Relaxed structures: Pb4S3Se

In Pb4S3Se, one S atom in 12 (site 3 of 3) was replaced by P or As. All runs used one cell of 32 atoms, in which the atoms and the lattice relaxed.

Pb4S3Se (Cmmm), relaxed in BEEF-vdW (VASP):
{"group": "Cmmm", "cell": {"a": 8.643, "b": 24.45, "c": 4.32}, "sites": [["Pb", "2a", 0, 0, 0], ["Pb", "2b", 0, 0.5, 0], ["Pb", "4i", 0, 0.2518, 0], ["Pb", "8q", 0.2428, 0.3751, 0.5], ["S", "4f", 0.25, 0.25, 0.5], ["S", "4h", 0.2495, 0.5, 0.5], ["S", "4i", 0, 0.3761, 0], ["Se", "4i", 0, 0.126, 0]]}

Pb4S3Se (Cmmm), relaxed in r2SCAN+SOC (our DFT code):
{"group": "Cmmm", "cell": {"a": 8.505, "b": 24.055, "c": 4.252}, "sites": [["Pb", "2a", 0, 0, 0], ["Pb", "2b", 0, 0.5, 0], ["Pb", "4i", 0, 0.2517, 0], ["Pb", "8q", 0.2429, 0.3751, 0.5], ["S", "4f", 0.25, 0.25, 0.5], ["S", "4h", 0.2496, 0.5, 0.5], ["S", "4i", 0, 0.3762, 0], ["Se", "4i", 0, 0.1261, 0]]}

Pb4S3Se (Cmmm), relaxed in HSE06 (our DFT code):
{"group": "Cmmm", "cell": {"a": 8.514, "b": 24.089, "c": 4.256}, "sites": [["Pb", "2a", 0, 0, 0], ["Pb", "2b", 0, 0.5, 0], ["Pb", "4i", 0, 0.2517, 0], ["Pb", "8q", 0.243, 0.3751, 0.5], ["S", "4f", 0.25, 0.25, 0.5], ["S", "4h", 0.2496, 0.5, 0.5], ["S", "4i", 0, 0.3761, 0], ["Se", "4i", 0, 0.126, 0]]}

Pb4S3Se (Cmmm), relaxed in LDA (CP2K):
{"group": "Cmmm", "cell": {"a": 8.285, "b": 23.44, "c": 4.14}, "sites": [["Pb", "2a", 0, 0, 0], ["Pb", "2b", 0, 0.5, 0], ["Pb", "4i", 0, 0.252, 0], ["Pb", "8q", 0.2431, 0.3751, 0.5], ["S", "4f", 0.25, 0.25, 0.5], ["S", "4h", 0.2498, 0.5, 0.5], ["S", "4i", 0, 0.3762, 0], ["Se", "4i", 0, 0.1261, 0]]}

P substituting for S (site 3 of 3) in Pb4S3Se (Cmmm), 1 in 12, relaxed in r2SCAN (our DFT code):
{"group": "Amm2", "cell": {"a": 8.495, "b": 24.124, "c": 8.473}, "sites": [["P", "2a", 0, 0, 0.2507], ["Pb", "4c", 0.2445, 0, 0.0054], ["Pb", "4c", 0.2453, 0, 0.4971], ["Pb", "4d", 0, 0.1202, 0.2575], ["Pb", "4d", 0, 0.1259, 0.7433], ["Pb", "4e", 0.5, 0.1225, 0.7433], ["Pb", "4e", 0.5, 0.1255, 0.257], ["Pb", "8f", 0.2488, 0.2482, 0.5001], ["S", "2a", 0, 0, 0.7498], ["S", "2b", 0.5, 0, 0.2505], ["S", "2b", 0.5, 0, 0.7496], ["S", "4d", 0, 0.2475, 0.7479], ["S", "4e", 0.5, 0.2498, 0.2481], ["S", "8f", 0.2506, 0.124, 0.4999], ["Se", "8f", 0.2502, 0.1262, 0]]}

P substituting for S (site 3 of 3) in Pb4S3Se (Cmmm), 1 in 12, relaxed in PBEsol (our DFT code):
{"group": "Amm2", "cell": {"a": 8.395, "b": 23.821, "c": 8.373}, "sites": [["P", "2b", 0.5, 0, 0.7493], ["Pb", "4c", 0.2542, 0, 0.5032], ["Pb", "4c", 0.255, 0, 0.9954], ["Pb", "4d", 0, 0.1229, 0.2568], ["Pb", "4d", 0, 0.1252, 0.7429], ["Pb", "4e", 0.5, 0.1209, 0.7425], ["Pb", "4e", 0.5, 0.1255, 0.2569], ["Pb", "8f", 0.2511, 0.2479, 0.5004], ["S", "2a", 0, 0, 0.2498], ["S", "2a", 0, 0, 0.7493], ["S", "2b", 0.5, 0, 0.2497], ["S", "4d", 0, 0.25, 0.2512], ["S", "4e", 0.5, 0.2483, 0.2514], ["S", "8f", 0.2496, 0.1241, 0.5], ["Se", "8f", 0.2498, 0.1264, 0.9999]]}

P substituting for S (site 3 of 3) in Pb4S3Se (Cmmm), 1 in 12, relaxed in BEEF-vdW (VASP):
{"group": "Amm2", "cell": {"a": 8.616, "b": 24.478, "c": 8.602}, "sites": [["P", "2a", 0, 0, 0.2507], ["Pb", "4c", 0.2449, 0, 0.0051], ["Pb", "4c", 0.2455, 0, 0.4971], ["Pb", "4d", 0, 0.1203, 0.2576], ["Pb", "4d", 0, 0.1259, 0.7431], ["Pb", "4e", 0.5, 0.1231, 0.743], ["Pb", "4e", 0.5, 0.1254, 0.2572], ["Pb", "8f", 0.2487, 0.2482, 0.4992], ["S", "2a", 0, 0, 0.7494], ["S", "2b", 0.5, 0, 0.2505], ["S", "2b", 0.5, 0, 0.7495], ["S", "4d", 0, 0.2477, 0.7488], ["S", "4e", 0.5, 0.2498, 0.2491], ["S", "8f", 0.2506, 0.1241, 0.5], ["Se", "8f", 0.2503, 0.1262, 0.0002]]}

P substituting for S (site 3 of 3) in Pb4S3Se (Cmmm), 1 in 12, relaxed in r2SCAN+SOC (our DFT code):
{"group": "Amm2", "cell": {"a": 8.47, "b": 24.087, "c": 8.472}, "sites": [["P", "2a", 0, 0, 0.7502], ["Pb", "4c", 0.2447, 0, 0.9909], ["Pb", "4c", 0.2449, 0, 0.4994], ["Pb", "4d", 0, 0.1196, 0.7413], ["Pb", "4d", 0, 0.126, 0.2559], ["Pb", "4e", 0.5, 0.122, 0.2558], ["Pb", "4e", 0.5, 0.1255, 0.7423], ["Pb", "8f", 0.249, 0.2481, 0.4937], ["S", "2a", 0, 0, 0.2536], ["S", "2b", 0.5, 0, 0.2533], ["S", "2b", 0.5, 0, 0.7528], ["S", "4d", 0, 0.2471, 0.2583], ["S", "4e", 0.5, 0.2498, 0.7583], ["S", "8f", 0.2508, 0.1238, 0.5015], ["Se", "8f", 0.25, 0.1263, 0.0013]]}

P substituting for S (site 3 of 3) in Pb4S3Se (Cmmm), 1 in 12, relaxed in HSE06 (our DFT code):
{"group": "Amm2", "cell": {"a": 8.474, "b": 24.083, "c": 8.476}, "sites": [["P", "2b", 0.5, 0, 0.2505], ["Pb", "4c", 0.2547, 0, 0.497], ["Pb", "4c", 0.2561, 0, 0.0061], ["Pb", "4d", 0, 0.1225, 0.7432], ["Pb", "4d", 0, 0.1257, 0.257], ["Pb", "4e", 0.5, 0.1202, 0.2576], ["Pb", "4e", 0.5, 0.1261, 0.7432], ["Pb", "8f", 0.2511, 0.2482, 0.5016], ["S", "2a", 0, 0, 0.2505], ["S", "2a", 0, 0, 0.749], ["S", "2b", 0.5, 0, 0.7499], ["S", "4d", 0, 0.2499, 0.2468], ["S", "4e", 0.5, 0.2475, 0.7466], ["S", "8f", 0.2492, 0.1235, 0.4999], ["Se", "8f", 0.2498, 0.1258, 0.9998]]}

P substituting for S (site 3 of 3) in Pb4S3Se (Cmmm), 1 in 12, relaxed in LDA (CP2K):
{"group": "Amm2", "cell": {"a": 8.263, "b": 23.448, "c": 8.239}, "sites": [["P", "2a", 0, 0, 0.2508], ["Pb", "4c", 0.2446, 0, 0.005], ["Pb", "4c", 0.2453, 0, 0.4967], ["Pb", "4d", 0, 0.1205, 0.2574], ["Pb", "4d", 0, 0.1257, 0.7435], ["Pb", "4e", 0.5, 0.1225, 0.7435], ["Pb", "4e", 0.5, 0.1252, 0.257], ["Pb", "8f", 0.249, 0.2479, 0.5], ["S", "2a", 0, 0, 0.7502], ["S", "2b", 0.5, 0, 0.2505], ["S", "2b", 0.5, 0, 0.7504], ["S", "4d", 0, 0.2483, 0.7482], ["S", "4e", 0.5, 0.25, 0.7485], ["S", "8f", 0.2505, 0.124, 0.4998], ["Se", "8f", 0.2502, 0.1264, 0.9999]]}

As substituting for S (site 3 of 3) in Pb4S3Se (Cmmm), 1 in 12, relaxed in r2SCAN (our DFT code):
{"group": "Amm2", "cell": {"a": 8.503, "b": 24.158, "c": 8.498}, "sites": [["As", "2b", 0.5, 0, 0.7497], ["Pb", "4c", 0.2514, 0, 0.9981], ["Pb", "4c", 0.2518, 0, 0.4992], ["Pb", "4d", 0, 0.1246, 0.2565], ["Pb", "4d", 0, 0.1248, 0.7427], ["Pb", "4e", 0.5, 0.1232, 0.7421], ["Pb", "4e", 0.5, 0.1253, 0.2565], ["Pb", "8f", 0.251, 0.2482, 0.4977], ["S", "2a", 0, 0, 0.2505], ["S", "2a", 0, 0, 0.7502], ["S", "2b", 0.5, 0, 0.2509], ["S", "4d", 0, 0.2499, 0.2542], ["S", "4e", 0.5, 0.2472, 0.2543], ["S", "8f", 0.2488, 0.1241, 0.5], ["Se", "8f", 0.2498, 0.1263, 0.0001]]}

As substituting for S (site 3 of 3) in Pb4S3Se (Cmmm), 1 in 12, relaxed in PBEsol (our DFT code):
{"group": "Amm2", "cell": {"a": 8.405, "b": 23.859, "c": 8.39}, "sites": [["As", "2a", 0, 0, 0.2501], ["Pb", "4c", 0.2487, 0, 0.5002], ["Pb", "4c", 0.2491, 0, 0.0009], ["Pb", "4d", 0, 0.1237, 0.2578], ["Pb", "4d", 0, 0.125, 0.743], ["Pb", "4e", 0.5, 0.1245, 0.7433], ["Pb", "4e", 0.5, 0.1247, 0.2572], ["Pb", "8f", 0.2491, 0.248, 0.4994], ["S", "2a", 0, 0, 0.7496], ["S", "2b", 0.5, 0, 0.2501], ["S", "2b", 0.5, 0, 0.7501], ["S", "4d", 0, 0.2478, 0.7488], ["S", "4e", 0.5, 0.25, 0.749], ["S", "8f", 0.2509, 0.1242, 0.5004], ["Se", "8f", 0.2503, 0.1265, 0.0002]]}

As substituting for S (site 3 of 3) in Pb4S3Se (Cmmm), 1 in 12, relaxed in BEEF-vdW (VASP):
{"group": "Amm2", "cell": {"a": 8.623, "b": 24.515, "c": 8.638}, "sites": [["As", "2a", 0, 0, 0.7499], ["Pb", "4c", 0.2488, 0, 0.4987], ["Pb", "4c", 0.2493, 0, 0.999], ["Pb", "4d", 0, 0.1239, 0.7418], ["Pb", "4d", 0, 0.1253, 0.2566], ["Pb", "4e", 0.5, 0.1247, 0.7423], ["Pb", "4e", 0.5, 0.1254, 0.2566], ["Pb", "8f", 0.2491, 0.2482, 0.4961], ["S", "2a", 0, 0, 0.2516], ["S", "2b", 0.5, 0, 0.2508], ["S", "2b", 0.5, 0, 0.7504], ["S", "4d", 0, 0.2474, 0.2551], ["S", "4e", 0.5, 0.2498, 0.2549], ["S", "8f", 0.2513, 0.1241, 0.5002], ["Se", "8f", 0.2504, 0.1263, 0.0004]]}

As substituting for S (site 3 of 3) in Pb4S3Se (Cmmm), 1 in 12, relaxed in r2SCAN+SOC (our DFT code):
{"group": "Amm2", "cell": {"a": 8.476, "b": 24.119, "c": 8.516}, "sites": [["As", "2a", 0, 0, 0.7506], ["Pb", "4c", 0.2468, 0, 0.4947], ["Pb", "4c", 0.2498, 0, 0.9938], ["Pb", "4d", 0, 0.1227, 0.7394], ["Pb", "4d", 0, 0.1255, 0.2541], ["Pb", "4e", 0.5, 0.1243, 0.254], ["Pb", "4e", 0.5, 0.1247, 0.7404], ["Pb", "8f", 0.2492, 0.248, 0.4906], ["S", "2a", 0, 0, 0.2561], ["S", "2b", 0.5, 0, 0.2531], ["S", "2b", 0.5, 0, 0.7555], ["S", "4d", 0, 0.2469, 0.2614], ["S", "4e", 0.5, 0.2498, 0.2613], ["S", "8f", 0.2516, 0.1239, 0.5031], ["Se", "8f", 0.25, 0.1264, 0.0029]]}

As substituting for S (site 3 of 3) in Pb4S3Se (Cmmm), 1 in 12, relaxed in HSE06 (our DFT code):
{"group": "Amm2", "cell": {"a": 8.49, "b": 24.119, "c": 8.495}, "sites": [["As", "2a", 0, 0, 0.7498], ["Pb", "4c", 0.2477, 0, 0.9979], ["Pb", "4c", 0.248, 0, 0.4995], ["Pb", "4d", 0, 0.123, 0.7421], ["Pb", "4d", 0, 0.1256, 0.2566], ["Pb", "4e", 0.5, 0.1242, 0.2566], ["Pb", "4e", 0.5, 0.1249, 0.7428], ["Pb", "8f", 0.2492, 0.2482, 0.4961], ["S", "2a", 0, 0, 0.2506], ["S", "2b", 0.5, 0, 0.2507], ["S", "2b", 0.5, 0, 0.7499], ["S", "4d", 0, 0.2471, 0.2559], ["S", "4e", 0.5, 0.2499, 0.2557], ["S", "8f", 0.2514, 0.1238, 0.4999], ["Se", "8f", 0.2502, 0.126, 0.0002]]}

As substituting for S (site 3 of 3) in Pb4S3Se (Cmmm), 1 in 12, relaxed in LDA (CP2K):
{"group": "Amm2", "cell": {"a": 8.277, "b": 23.484, "c": 8.255}, "sites": [["As", "2b", 0.5, 0, 0.7495], ["Pb", "4c", 0.2517, 0, 0.5005], ["Pb", "4c", 0.2518, 0, 0.9986], ["Pb", "4d", 0, 0.1239, 0.2566], ["Pb", "4d", 0, 0.1249, 0.743], ["Pb", "4e", 0.5, 0.1231, 0.7426], ["Pb", "4e", 0.5, 0.1252, 0.2567], ["Pb", "8f", 0.2508, 0.248, 0.4998], ["S", "2a", 0, 0, 0.2495], ["S", "2a", 0, 0, 0.7496], ["S", "2b", 0.5, 0, 0.25], ["S", "4d", 0, 0.25, 0.2517], ["S", "4e", 0.5, 0.2478, 0.2519], ["S", "8f", 0.2491, 0.1243, 0.4998], ["Se", "8f", 0.2498, 0.1266, 0]]}
